Relaxed structures: TiRuPtAl

In TiRuPtAl, one Ti atom in 8 was replaced by Sc or Nb. All runs used one cell of 32 atoms, in which the atoms and the lattice relaxed.

TiRuPtAl (P4mm), relaxed in r2SCAN+SOC:
{"group": "P4mm", "cell": {"a": 3.14, "c": 5.85}, "sites": [["Al", "1a", 0, 0, 0.4976], ["Pt", "1b", 0.5, 0.5, 0.7453], ["Ru", "1b", 0.5, 0.5, 0.2485], ["Ti", "1a", 0, 0, 0.0086]]}

Sc substituting for Ti in TiRuPtAl (P4mm), 1 in 8, relaxed in r2SCAN:
{"group": "I4mm", "cell": {"a": 8.896, "c": 11.757}, "sites": [["Al", "2a", 0, 0, 0.248], ["Al", "2a", 0, 0, 0.7475], ["Al", "4b", 0, 0.5, 0.2478], ["Al", "8c", 0.2498, 0.2498, 0.7489], ["Pt", "8d", 0, 0.2474, 0.3732], ["Pt", "8d", 0, 0.2581, 0.871], ["Ru", "8d", 0, 0.2493, 0.6239], ["Ru", "8d", 0, 0.2547, 0.1259], ["Sc", "2a", 0, 0, 0.9997], ["Ti", "2a", 0, 0, 0.5056], ["Ti", "4b", 0, 0.5, 0.0055], ["Ti", "8c", 0.2496, 0.2496, 0.0053]]}

Sc substituting for Ti in TiRuPtAl (P4mm), 1 in 8, relaxed in PBEsol:
{"group": "I4mm", "cell": {"a": 8.864, "c": 11.688}, "sites": [["Al", "2a", 0, 0, 0.2481], ["Al", "2a", 0, 0, 0.7479], ["Al", "4b", 0, 0.5, 0.248], ["Al", "8c", 0.2499, 0.2499, 0.7489], ["Pt", "8d", 0, 0.2479, 0.3731], ["Pt", "8d", 0, 0.2573, 0.8709], ["Ru", "8d", 0, 0.2492, 0.6235], ["Ru", "8d", 0, 0.2548, 0.1254], ["Sc", "2a", 0, 0, 0.0002], ["Ti", "2a", 0, 0, 0.5058], ["Ti", "4b", 0, 0.5, 0.0059], ["Ti", "8c", 0.2496, 0.2496, 0.0056]]}

Sc substituting for Ti in TiRuPtAl (P4mm), 1 in 8, relaxed in r2SCAN+SOC:
{"group": "I4mm", "cell": {"a": 8.894, "c": 11.75}, "sites": [["Al", "2a", 0, 0, 0.248], ["Al", "2a", 0, 0, 0.7476], ["Al", "4b", 0, 0.5, 0.2477], ["Al", "8c", 0.2498, 0.2498, 0.7488], ["Pt", "8d", 0, 0.2475, 0.3732], ["Pt", "8d", 0, 0.2583, 0.8711], ["Ru", "8d", 0, 0.2494, 0.6241], ["Ru", "8d", 0, 0.2547, 0.126], ["Sc", "2a", 0, 0, 0.9996], ["Ti", "2a", 0, 0, 0.5054], ["Ti", "4b", 0, 0.5, 0.0053], ["Ti", "8c", 0.2496, 0.2496, 0.0051]]}

Nb substituting for Ti in TiRuPtAl (P4mm), 1 in 8, relaxed in r2SCAN:
{"group": "I4mm", "cell": {"a": 8.92, "c": 11.702}, "sites": [["Al", "2a", 0, 0, 0.2511], ["Al", "2a", 0, 0, 0.7495], ["Al", "4b", 0, 0.5, 0.2481], ["Al", "8c", 0.2496, 0.2496, 0.7492], ["Nb", "2a", 0, 0, 0.0038], ["Pt", "8d", 0, 0.2509, 0.3724], ["Pt", "8d", 0, 0.2555, 0.8719], ["Ru", "8d", 0, 0.2504, 0.6246], ["Ru", "8d", 0, 0.2505, 0.1243], ["Ti", "2a", 0, 0, 0.5039], ["Ti", "4b", 0, 0.5, 0.0045], ["Ti", "8c", 0.2482, 0.2482, 0.5043]]}

Nb substituting for Ti in TiRuPtAl (P4mm), 1 in 8, relaxed in PBEsol:
{"group": "I4mm", "cell": {"a": 8.88, "c": 11.649}, "sites": [["Al", "2a", 0, 0, 0.2506], ["Al", "2a", 0, 0, 0.7497], ["Al", "4b", 0, 0.5, 0.248], ["Al", "8c", 0.2496, 0.2496, 0.7491], ["Nb", "2a", 0, 0, 0.0037], ["Pt", "8d", 0, 0.2505, 0.3723], ["Pt", "8d", 0, 0.2559, 0.8717], ["Ru", "8d", 0, 0.2504, 0.6245], ["Ru", "8d", 0, 0.2508, 0.1242], ["Ti", "2a", 0, 0, 0.5043], ["Ti", "4b", 0, 0.5, 0.0048], ["Ti", "8c", 0.2484, 0.2484, 0.5046]]}

Nb substituting for Ti in TiRuPtAl (P4mm), 1 in 8, relaxed in r2SCAN+SOC:
{"group": "I4mm", "cell": {"a": 8.918, "c": 11.696}, "sites": [["Al", "2a", 0, 0, 0.251], ["Al", "2a", 0, 0, 0.7494], ["Al", "4b", 0, 0.5, 0.248], ["Al", "8c", 0.2495, 0.2495, 0.7491], ["Nb", "2a", 0, 0, 0.0034], ["Pt", "8d", 0, 0.251, 0.3725], ["Pt", "8d", 0, 0.2559, 0.872], ["Ru", "8d", 0, 0.2504, 0.6248], ["Ru", "8d", 0, 0.2505, 0.1245], ["Ti", "2a", 0, 0, 0.5037], ["Ti", "4b", 0, 0.5, 0.0044], ["Ti", "8c", 0.2482, 0.2482, 0.504]]}
